Crystal record: Ga3Al5PAs7 (R3m)

Ga3Al5PAs7 was modelled from In3Al5PAs7 (R3m; itself made from AlAs by substitution) by replacing In by Ga.

Method
Structure relaxed by r2SCAN in the program VASP. Relaxed separately: PBEsol (VASP) and the machine-learned potential MACE-MPA-0.

Computing times, on virtual CPUs of a shared Intel Xeon server
Method | k-points | One run
r2SCAN (VASP) | 9×9×9 | 4.8 min on 16 CPUs
PBEsol (VASP) | 9×9×9 | 3.1 min on 12 CPUs
r2SCAN+rVV10 (VASP) | 9×9×9 | 42 min on 8 CPUs
MACE-MPA-0 | n/a | under 1 s on 1 CPU
One run is the wall time to compute the 16-atom cell from scratch, at fixed geometry with those k-points, plus any analysis of its bands, orbitals and charges, which differs between methods.

The formation energy's elemental references include orthorhombic P.

Structure
The crystal is trigonal, R3m (No. 160, hexagonal axes), with a = 3.993 Å, c = 78.251 Å. Its sites are Al 3a (0, 0, 0.0001), 3a (0, 0, 0.6248), 3a (0, 0, 0.4990), 3a (0, 0, 0.7507), 3a (0, 0, 0.3754); P 3a (0, 0, 0.1564); As 3a (0, 0, 0.6562), 3a (0, 0, 0.2810), 3a (0, 0, 0.9057), 3a (0, 0, 0.5304), 3a (0, 0, 0.7821), 3a (0, 0, 0.4068), 3a (0, 0, 0.0315); Ga 3a (0, 0, 0.2496), 3a (0, 0, 0.8744), 3a (0, 0, 0.1261).

Properties
Property | Method and value
Band gap (eV) | r2SCAN gives 1.59, PBEsol gives 1.08
Formation energy (eV/atom) | r2SCAN gives −0.575, PBEsol gives −0.401, MACE-MPA-0 gives −0.447
Volume per atom (Å³) | r2SCAN gives 22.51, PBEsol gives 22.51, MACE-MPA-0 gives 23.11
Bulk modulus (GPa) | MACE-MPA-0 gives 79
Harmonic-mean electron mass (m_e) | PBEsol gives 0.084

In r2SCAN the gap is direct; the valence edge is mainly As p; the conduction edge is mainly Ga s and As s.

Stability
At 0 K, MACE-MPA-0 finds no imaginary vibration in a supercell of 64 atoms.